Relaxed structures: Pb4C3Ge

Biaxial strain was applied to Pb4C3Ge in the (001) plane. Positive strain is tensile. Indices refer to the conventional cell of the ordered crystal (P-4m2). The atoms and the rest of the lattice relaxed, so that the only stress is the imposed one.

Pb4C3Ge (P-4m2), -2% biaxial strain in the (001) plane, relaxed in r2SCAN (VASP):
{"group": "P-4m2", "cell": {"a": 3.799, "c": 11.869}, "sites": [["C", "1b", 0.5, 0.5, 0], ["C", "2e", 0, 0, 0.2248], ["Ge", "1c", 0.5, 0.5, 0.5], ["Pb", "2g", 0, 0.5, 0.1112], ["Pb", "2g", 0, 0.5, 0.6634]]}

Pb4C3Ge (P-4m2), -2% biaxial strain in the (001) plane, relaxed in PBEsol (VASP):
{"group": "P-4m2", "cell": {"a": 3.763, "c": 11.952}, "sites": [["C", "1b", 0.5, 0.5, 0], ["C", "2e", 0, 0, 0.2227], ["Ge", "1c", 0.5, 0.5, 0.5], ["Pb", "2g", 0, 0.5, 0.1103], ["Pb", "2g", 0, 0.5, 0.6662]]}

Pb4C3Ge (P-4m2), -1% biaxial strain in the (001) plane, relaxed in r2SCAN (VASP):
{"group": "P-4m2", "cell": {"a": 3.838, "c": 11.739}, "sites": [["C", "1b", 0.5, 0.5, 0], ["C", "2e", 0, 0, 0.2249], ["Ge", "1c", 0.5, 0.5, 0.5], ["Pb", "2g", 0, 0.5, 0.1113], ["Pb", "2g", 0, 0.5, 0.6631]]}

Pb4C3Ge (P-4m2), -1% biaxial strain in the (001) plane, relaxed in PBEsol (VASP):
{"group": "P-4m2", "cell": {"a": 3.801, "c": 11.786}, "sites": [["C", "1b", 0.5, 0.5, 0], ["C", "2e", 0, 0, 0.2235], ["Ge", "1c", 0.5, 0.5, 0.5], ["Pb", "2g", 0, 0.5, 0.1106], ["Pb", "2g", 0, 0.5, 0.6652]]}

Pb4C3Ge (P-4m2), +1% biaxial strain in the (001) plane, relaxed in r2SCAN (VASP):
{"group": "P-4m2", "cell": {"a": 3.916, "c": 11.485}, "sites": [["C", "1b", 0.5, 0.5, 0], ["C", "2e", 0, 0, 0.2249], ["Ge", "1c", 0.5, 0.5, 0.5], ["Pb", "2g", 0, 0.5, 0.1113], ["Pb", "2g", 0, 0.5, 0.6629]]}

Pb4C3Ge (P-4m2), +1% biaxial strain in the (001) plane, relaxed in PBEsol (VASP):
{"group": "P-4m2", "cell": {"a": 3.878, "c": 11.517}, "sites": [["C", "1b", 0.5, 0.5, 0], ["C", "2e", 0, 0, 0.2238], ["Ge", "1c", 0.5, 0.5, 0.5], ["Pb", "2g", 0, 0.5, 0.1107], ["Pb", "2g", 0, 0.5, 0.6647]]}

Pb4C3Ge (P-4m2), +2% biaxial strain in the (001) plane, relaxed in r2SCAN (VASP):
{"group": "P-4m2", "cell": {"a": 3.954, "c": 11.344}, "sites": [["C", "1b", 0.5, 0.5, 0], ["C", "2e", 0, 0, 0.225], ["Ge", "1c", 0.5, 0.5, 0.5], ["Pb", "2g", 0, 0.5, 0.1113], ["Pb", "2g", 0, 0.5, 0.6624]]}

Pb4C3Ge (P-4m2), +2% biaxial strain in the (001) plane, relaxed in PBEsol (VASP):
{"group": "P-4m2", "cell": {"a": 3.916, "c": 11.39}, "sites": [["C", "1b", 0.5, 0.5, 0], ["C", "2e", 0, 0, 0.2237], ["Ge", "1c", 0.5, 0.5, 0.5], ["Pb", "2g", 0, 0.5, 0.1106], ["Pb", "2g", 0, 0.5, 0.6648]]}

Pb4C3Ge (P-4m2), +2% biaxial strain in the (001) plane, other dimensions held, relaxed in r2SCAN (VASP):
{"group": "P-4m2", "cell": {"a": 3.954, "c": 11.614}, "sites": [["C", "1b", 0.5, 0.5, 0], ["C", "2e", 0, 0, 0.2245], ["Ge", "1c", 0.5, 0.5, 0.5], ["Pb", "2g", 0, 0.5, 0.1109], ["Pb", "2g", 0, 0.5, 0.6637]]}

Pb4C3Ge (P-4m2), +2% biaxial strain in the (001) plane, other dimensions held, relaxed in PBEsol (VASP):
{"group": "P-4m2", "cell": {"a": 3.916, "c": 11.647}, "sites": [["C", "1b", 0.5, 0.5, 0], ["C", "2e", 0, 0, 0.2233], ["Ge", "1c", 0.5, 0.5, 0.5], ["Pb", "2g", 0, 0.5, 0.1104], ["Pb", "2g", 0, 0.5, 0.6655]]}
